Computed properties of LiMgAlF6 (P-31c)

LiMgAlF6 was derived from LiCaAlF6 (P-31c) by replacing Ca by Mg.

How was it computed?
PBE: plane-wave DFT (VASP), gave the structure
B3LYP: hybrid DFT (VASP), at the PBE geometry
SevenNet-0: machine-learned potential, relaxed for itself
r2SCAN+D4: meta-GGA DFT (VASP), at the PBE geometry

Computing times, on virtual CPUs of a shared server
Method | k-points | One run
PBE (VASP) | 5×5×2 | 2.3 min on 1 CPU
r2SCAN+D4 (VASP) | 5×5×2 | 4.1 min on 2 CPUs
B3LYP (VASP) | 3×3×1 | 2.4 min on 2 CPUs
SevenNet-0 | n/a | under 1 s on 1 CPU
One run is the wall time to compute the 18-atom cell from scratch, at fixed geometry with those k-points, plus any analysis of its bands, orbitals and charges, which differs between methods.

Where are the atoms?
The crystal is trigonal, P-31c (No. 163), with a = 4.901 Å, c = 8.854 Å. Its sites are Li 2c (1/3, 2/3, 1/4); F 12i (0.3544, 0.0288, 0.133); Al 2d (2/3, 1/3, 1/4); Mg 2b (0, 0, 0). Li has 6 F at 2.01 Å; Mg has 6 F at 2.04 Å; Al has 6 F at 1.83 Å.

What is known of its stability?
At 0 K, SevenNet-0 finds no imaginary vibration in a supercell of 72 atoms.

What does the calculation predict?
Property | Method and value
Band gap (eV) | PBE gives 7.57, B3LYP gives 10.16, r2SCAN+D4 gives 8.53
Formation energy (eV/atom) | PBE gives −3.424, SevenNet-0 gives −3.396
Volume per atom (Å³) | PBE gives 10.23, SevenNet-0 gives 10.25
Bulk modulus (GPa) | SevenNet-0 gives 80
Harmonic-mean electron mass (m_e) | PBE gives 0.567

In PBE the gap is direct; the valence edge is mainly F p; the conduction edge is mainly F s, Mg s and Al s.